Relaxed structures: MoSiC2

In MoSiC2, one Mo atom in 8 (site 2 of 2) was replaced by V, Cr or Fe. All runs used one cell of 32 atoms, in which the atoms and the lattice relaxed.

MoSiC2 (P3m1), relaxed in PBE (VASP):
{"group": "P3m1", "cell": {"a": 3.117, "c": 11.039}, "sites": [["C", "1a", 0, 0, 0.0268], ["C", "1a", 0, 0, 0.4815], ["C", "1b", "1/3", "2/3", 0.2524], ["C", "1c", "2/3", "1/3", 0.7564], ["Mo", "1a", 0, 0, 0.6744], ["Mo", "1c", "2/3", "1/3", 0.9337], ["Si", "1a", 0, 0, 0.1987], ["Si", "1b", "1/3", "2/3", 0.4281]]}

V substituting for Mo (site 2 of 2) in MoSiC2 (P3m1), 1 in 8, relaxed in PBE (VASP):
{"group": "P3m1", "cell": {"a": 6.227, "c": 10.979}, "sites": [["C", "1a", 0, 0, 0.0232], ["C", "1a", 0, 0, 0.4866], ["C", "1b", "1/3", "2/3", 0.7702], ["C", "1c", "2/3", "1/3", 0.2543], ["C", "3d", 0.0004, 0.5002, 0.4825], ["C", "3d", 0.1661, 0.3323, 0.2532], ["C", "3d", 0.3333, 0.1666, 0.7456], ["C", "3d", 0.5054, 0.0108, 0.0275], ["Mo", "1b", "1/3", "2/3", 0.9446], ["Mo", "3d", 0.0119, 0.506, 0.675], ["Mo", "3d", 0.3337, 0.1668, 0.9284], ["Si", "1a", 0, 0, 0.1968], ["Si", "1c", "2/3", "1/3", 0.43], ["Si", "3d", 0.1658, 0.3316, 0.4298], ["Si", "3d", 0.5004, 0.0007, 0.1999], ["V", "1a", 0, 0, 0.6768]]}

Cr substituting for Mo (site 2 of 2) in MoSiC2 (P3m1), 1 in 8, spin-polarized, relaxed in PBE (VASP):
{"group": "P3m1", "cell": {"a": 6.23, "c": 10.936}, "sites": [["C", "1a", 0, 0, 0.0271], ["C", "1a", 0, 0, 0.4862], ["C", "1b", "1/3", "2/3", 0.7466], ["C", "1c", "2/3", "1/3", 0.2528], ["C", "3d", 0.0003, 0.5001, 0.4837], ["C", "3d", 0.0045, 0.5022, 0.0252], ["C", "3d", 0.1667, 0.3333, 0.2538], ["C", "3d", 0.3151, 0.1576, 0.7529], ["Cr", "1a", 0, 0, 0.6737], ["Mo", "1b", "1/3", "2/3", 0.9281], ["Mo", "3d", 0.3339, 0.167, 0.9325], ["Mo", "3d", 0.5047, 0.0095, 0.6769], ["Si", "1a", 0, 0, 0.1997], ["Si", "1c", "2/3", "1/3", 0.4297], ["Si", "3d", 0.0004, 0.5002, 0.1988], ["Si", "3d", 0.1656, 0.3313, 0.4309]]}

Fe substituting for Mo (site 2 of 2) in MoSiC2 (P3m1), 1 in 8, relaxed in PBE (VASP):
{"group": "P3m1", "cell": {"a": 6.22, "c": 10.904}, "sites": [["C", "1a", 0, 0, 0.0284], ["C", "1a", 0, 0, 0.4866], ["C", "1b", "1/3", "2/3", 0.7437], ["C", "1c", "2/3", "1/3", 0.2527], ["C", "3d", 0.0005, 0.5003, 0.4844], ["C", "3d", 0.0057, 0.5028, 0.0239], ["C", "3d", 0.1668, 0.3337, 0.2541], ["C", "3d", 0.3048, 0.1524, 0.7535], ["Fe", "1a", 0, 0, 0.6717], ["Mo", "1b", "1/3", "2/3", 0.9266], ["Mo", "3d", 0.3313, 0.1657, 0.9324], ["Mo", "3d", 0.5071, 0.0143, 0.6775], ["Si", "1a", 0, 0, 0.2007], ["Si", "1c", "2/3", "1/3", 0.4304], ["Si", "3d", 0.0003, 0.5002, 0.1983], ["Si", "3d", 0.1657, 0.3315, 0.4316]]}
